Relaxed structures: VMnPt4Al2

Shear strain was applied to VMnPt4Al2 between [100] and [001]. The strain is the decrease of the right angle between them, in hundredths of a radian. Only the atoms relaxed in the strained cells.

VMnPt4Al2 (P4mm), +0.75% shear strain between [100] and [001], spin-polarized, relaxed in PBEsol:
{"group": "Pm", "cell": {"a": 3.946, "b": 3.946, "c": 7.31, "beta": 90.43}, "sites": [["Al", "1a", 0.9999, 0, 0.5009], ["Al", "1b", 0.5, 0.5, 0.9992], ["Mn", "1b", 0.4999, 0.5, 0.4994], ["Pt", "1a", 0.4997, 0, 0.7484], ["Pt", "1a", 0.5004, 0, 0.2514], ["Pt", "1b", 0.0002, 0.5, 0.2514], ["Pt", "1b", 0, 0.5, 0.7484], ["V", "1a", 0.9999, 0, 0.0009]]}

VMnPt4Al2 (P4mm), +1.5% shear strain between [100] and [001], spin-polarized, relaxed in PBEsol:
{"group": "Pm", "cell": {"a": 3.946, "b": 3.946, "c": 7.311, "beta": 90.86}, "sites": [["Al", "1a", 0.9998, 0, 0.5009], ["Al", "1b", 0.5, 0.5, 0.9992], ["Mn", "1b", 0.4999, 0.5, 0.4994], ["Pt", "1a", 0.4995, 0, 0.7484], ["Pt", "1a", 0.5007, 0, 0.2514], ["Pt", "1b", 0.0003, 0.5, 0.2514], ["Pt", "1b", 0.9999, 0.5, 0.7484], ["V", "1a", 0.9999, 0, 0.0009]]}

VMnPt4Al2 (P4mm), +2.25% shear strain between [100] and [001], spin-polarized, relaxed in PBEsol:
{"group": "Pm", "cell": {"a": 3.946, "b": 3.946, "c": 7.311, "beta": 91.29}, "sites": [["Al", "1a", 0.9996, 0, 0.5009], ["Al", "1b", 0.5001, 0.5, 0.9992], ["Mn", "1b", 0.4998, 0.5, 0.4994], ["Pt", "1a", 0.4993, 0, 0.7484], ["Pt", "1a", 0.5011, 0, 0.2513], ["Pt", "1b", 0.0004, 0.5, 0.2514], ["Pt", "1b", 0.9999, 0.5, 0.7485], ["V", "1a", 0.9998, 0, 0.0009]]}
